Relaxed structures: YAl2

Biaxial strain was applied to YAl2 in the (0001) plane. Positive strain is tensile. The atoms and the rest of the lattice relaxed, so that the only stress is the imposed one.

YAl2 (P6/mmm), relaxed in r2SCAN (our DFT code):
{"group": "P6/mmm", "cell": {"a": 4.515, "c": 3.58}, "sites": [["Al", "2d", "1/3", "2/3", 0.5], ["Y", "1a", 0, 0, 0]]}

YAl2 (P6/mmm), relaxed in LDA (our DFT code):
{"group": "P6/mmm", "cell": {"a": 4.475, "c": 3.45}, "sites": [["Al", "2d", "1/3", "2/3", 0.5], ["Y", "1a", 0, 0, 0]]}

YAl2 (P6/mmm), relaxed in MS-B86bl (VASP):
{"group": "P6/mmm", "cell": {"a": 4.537, "c": 3.582}, "sites": [["Al", "2d", "1/3", "2/3", 0.5], ["Y", "1a", 0, 0, 0]]}

YAl2 (P6/mmm), relaxed in TPSS (VASP):
{"group": "P6/mmm", "cell": {"a": 4.526, "c": 3.505}, "sites": [["Al", "2d", "1/3", "2/3", 0.5], ["Y", "1a", 0, 0, 0]]}

YAl2 (P6/mmm), relaxed in HSE06 (our DFT code):
{"group": "P6/mmm", "cell": {"a": 4.527, "c": 3.538}, "sites": [["Al", "2d", "1/3", "2/3", 0.5], ["Y", "1a", 0, 0, 0]]}

YAl2 (P6/mmm), -2% biaxial strain in the (0001) plane, relaxed in r2SCAN (our DFT code):
{"group": "P6/mmm", "cell": {"a": 4.424, "c": 3.651}, "sites": [["Al", "2d", "1/3", "2/3", 0.5], ["Y", "1a", 0, 0, 0]]}

YAl2 (P6/mmm), -2% biaxial strain in the (0001) plane, relaxed in PBEsol (VASP):
{"group": "P6/mmm", "cell": {"a": 4.428, "c": 3.559}, "sites": [["Al", "2d", "1/3", "2/3", 0.5], ["Y", "1a", 0, 0, 0]]}

YAl2 (P6/mmm), -2% biaxial strain in the (0001) plane, relaxed in LDA (our DFT code):
{"group": "P6/mmm", "cell": {"a": 4.386, "c": 3.53}, "sites": [["Al", "2d", "1/3", "2/3", 0.5], ["Y", "1a", 0, 0, 0]]}

YAl2 (P6/mmm), -2% biaxial strain in the (0001) plane, relaxed in MS-B86bl (VASP):
{"group": "P6/mmm", "cell": {"a": 4.446, "c": 3.659}, "sites": [["Al", "2d", "1/3", "2/3", 0.5], ["Y", "1a", 0, 0, 0]]}

YAl2 (P6/mmm), -2% biaxial strain in the (0001) plane, relaxed in TPSS (VASP):
{"group": "P6/mmm", "cell": {"a": 4.435, "c": 3.588}, "sites": [["Al", "2d", "1/3", "2/3", 0.5], ["Y", "1a", 0, 0, 0]]}

YAl2 (P6/mmm), -2% biaxial strain in the (0001) plane, relaxed in HSE06 (our DFT code):
{"group": "P6/mmm", "cell": {"a": 4.436, "c": 3.593}, "sites": [["Al", "2d", "1/3", "2/3", 0.5], ["Y", "1a", 0, 0, 0]]}

YAl2 (P6/mmm), -1% biaxial strain in the (0001) plane, relaxed in r2SCAN (our DFT code):
{"group": "P6/mmm", "cell": {"a": 4.469, "c": 3.618}, "sites": [["Al", "2d", "1/3", "2/3", 0.5], ["Y", "1a", 0, 0, 0]]}

YAl2 (P6/mmm), -1% biaxial strain in the (0001) plane, relaxed in PBEsol (VASP):
{"group": "P6/mmm", "cell": {"a": 4.473, "c": 3.515}, "sites": [["Al", "2d", "1/3", "2/3", 0.5], ["Y", "1a", 0, 0, 0]]}

YAl2 (P6/mmm), -1% biaxial strain in the (0001) plane, relaxed in LDA (our DFT code):
{"group": "P6/mmm", "cell": {"a": 4.431, "c": 3.488}, "sites": [["Al", "2d", "1/3", "2/3", 0.5], ["Y", "1a", 0, 0, 0]]}

YAl2 (P6/mmm), -1% biaxial strain in the (0001) plane, relaxed in MS-B86bl (VASP):
{"group": "P6/mmm", "cell": {"a": 4.491, "c": 3.625}, "sites": [["Al", "2d", "1/3", "2/3", 0.5], ["Y", "1a", 0, 0, 0]]}

YAl2 (P6/mmm), -1% biaxial strain in the (0001) plane, relaxed in TPSS (VASP):
{"group": "P6/mmm", "cell": {"a": 4.48, "c": 3.546}, "sites": [["Al", "2d", "1/3", "2/3", 0.5], ["Y", "1a", 0, 0, 0]]}

YAl2 (P6/mmm), -1% biaxial strain in the (0001) plane, relaxed in HSE06 (our DFT code):
{"group": "P6/mmm", "cell": {"a": 4.481, "c": 3.564}, "sites": [["Al", "2d", "1/3", "2/3", 0.5], ["Y", "1a", 0, 0, 0]]}

YAl2 (P6/mmm), +1% biaxial strain in the (0001) plane, relaxed in r2SCAN (our DFT code):
{"group": "P6/mmm", "cell": {"a": 4.56, "c": 3.536}, "sites": [["Al", "2d", "1/3", "2/3", 0.5], ["Y", "1a", 0, 0, 0]]}

YAl2 (P6/mmm), +1% biaxial strain in the (0001) plane, relaxed in PBEsol (VASP):
{"group": "P6/mmm", "cell": {"a": 4.563, "c": 3.439}, "sites": [["Al", "2d", "1/3", "2/3", 0.5], ["Y", "1a", 0, 0, 0]]}

YAl2 (P6/mmm), +1% biaxial strain in the (0001) plane, relaxed in LDA (our DFT code):
{"group": "P6/mmm", "cell": {"a": 4.52, "c": 3.413}, "sites": [["Al", "2d", "1/3", "2/3", 0.5], ["Y", "1a", 0, 0, 0]]}

YAl2 (P6/mmm), +1% biaxial strain in the (0001) plane, relaxed in MS-B86bl (VASP):
{"group": "P6/mmm", "cell": {"a": 4.582, "c": 3.536}, "sites": [["Al", "2d", "1/3", "2/3", 0.5], ["Y", "1a", 0, 0, 0]]}

YAl2 (P6/mmm), +1% biaxial strain in the (0001) plane, relaxed in TPSS (VASP):
{"group": "P6/mmm", "cell": {"a": 4.571, "c": 3.466}, "sites": [["Al", "2d", "1/3", "2/3", 0.5], ["Y", "1a", 0, 0, 0]]}

YAl2 (P6/mmm), +1% biaxial strain in the (0001) plane, relaxed in HSE06 (our DFT code):
{"group": "P6/mmm", "cell": {"a": 4.572, "c": 3.515}, "sites": [["Al", "2d", "1/3", "2/3", 0.5], ["Y", "1a", 0, 0, 0]]}

YAl2 (P6/mmm), +2% biaxial strain in the (0001) plane, relaxed in r2SCAN (our DFT code):
{"group": "P6/mmm", "cell": {"a": 4.605, "c": 3.495}, "sites": [["Al", "2d", "1/3", "2/3", 0.5], ["Y", "1a", 0, 0, 0]]}

YAl2 (P6/mmm), +2% biaxial strain in the (0001) plane, relaxed in PBEsol (VASP):
{"group": "P6/mmm", "cell": {"a": 4.608, "c": 3.402}, "sites": [["Al", "2d", "1/3", "2/3", 0.5], ["Y", "1a", 0, 0, 0]]}

YAl2 (P6/mmm), +2% biaxial strain in the (0001) plane, relaxed in LDA (our DFT code):
{"group": "P6/mmm", "cell": {"a": 4.565, "c": 3.378}, "sites": [["Al", "2d", "1/3", "2/3", 0.5], ["Y", "1a", 0, 0, 0]]}

YAl2 (P6/mmm), +2% biaxial strain in the (0001) plane, relaxed in MS-B86bl (VASP):
{"group": "P6/mmm", "cell": {"a": 4.627, "c": 3.494}, "sites": [["Al", "2d", "1/3", "2/3", 0.5], ["Y", "1a", 0, 0, 0]]}

YAl2 (P6/mmm), +2% biaxial strain in the (0001) plane, relaxed in TPSS (VASP):
{"group": "P6/mmm", "cell": {"a": 4.616, "c": 3.428}, "sites": [["Al", "2d", "1/3", "2/3", 0.5], ["Y", "1a", 0, 0, 0]]}

YAl2 (P6/mmm), +2% biaxial strain in the (0001) plane, relaxed in HSE06 (our DFT code):
{"group": "P6/mmm", "cell": {"a": 4.617, "c": 3.494}, "sites": [["Al", "2d", "1/3", "2/3", 0.5], ["Y", "1a", 0, 0, 0]]}

YAl2 (P6/mmm), +2% biaxial strain in the (0001) plane, other dimensions held, relaxed in r2SCAN (our DFT code):
{"group": "P6/mmm", "cell": {"a": 4.605, "c": 3.58}, "sites": [["Al", "2d", "1/3", "2/3", 0.5], ["Y", "1a", 0, 0, 0]]}

YAl2 (P6/mmm), +2% biaxial strain in the (0001) plane, other dimensions held, relaxed in PBEsol (VASP):
{"group": "P6/mmm", "cell": {"a": 4.608, "c": 3.477}, "sites": [["Al", "2d", "1/3", "2/3", 0.5], ["Y", "1a", 0, 0, 0]]}

YAl2 (P6/mmm), +2% biaxial strain in the (0001) plane, other dimensions held, relaxed in LDA (our DFT code):
{"group": "P6/mmm", "cell": {"a": 4.565, "c": 3.45}, "sites": [["Al", "2d", "1/3", "2/3", 0.5], ["Y", "1a", 0, 0, 0]]}

YAl2 (P6/mmm), +2% biaxial strain in the (0001) plane, other dimensions held, relaxed in MS-B86bl (VASP):
{"group": "P6/mmm", "cell": {"a": 4.627, "c": 3.583}, "sites": [["Al", "2d", "1/3", "2/3", 0.5], ["Y", "1a", 0, 0, 0]]}

YAl2 (P6/mmm), +2% biaxial strain in the (0001) plane, other dimensions held, relaxed in TPSS (VASP):
{"group": "P6/mmm", "cell": {"a": 4.616, "c": 3.505}, "sites": [["Al", "2d", "1/3", "2/3", 0.5], ["Y", "1a", 0, 0, 0]]}

YAl2 (P6/mmm), +2% biaxial strain in the (0001) plane, other dimensions held, relaxed in HSE06 (our DFT code):
{"group": "P6/mmm", "cell": {"a": 4.617, "c": 3.539}, "sites": [["Al", "2d", "1/3", "2/3", 0.5], ["Y", "1a", 0, 0, 0]]}
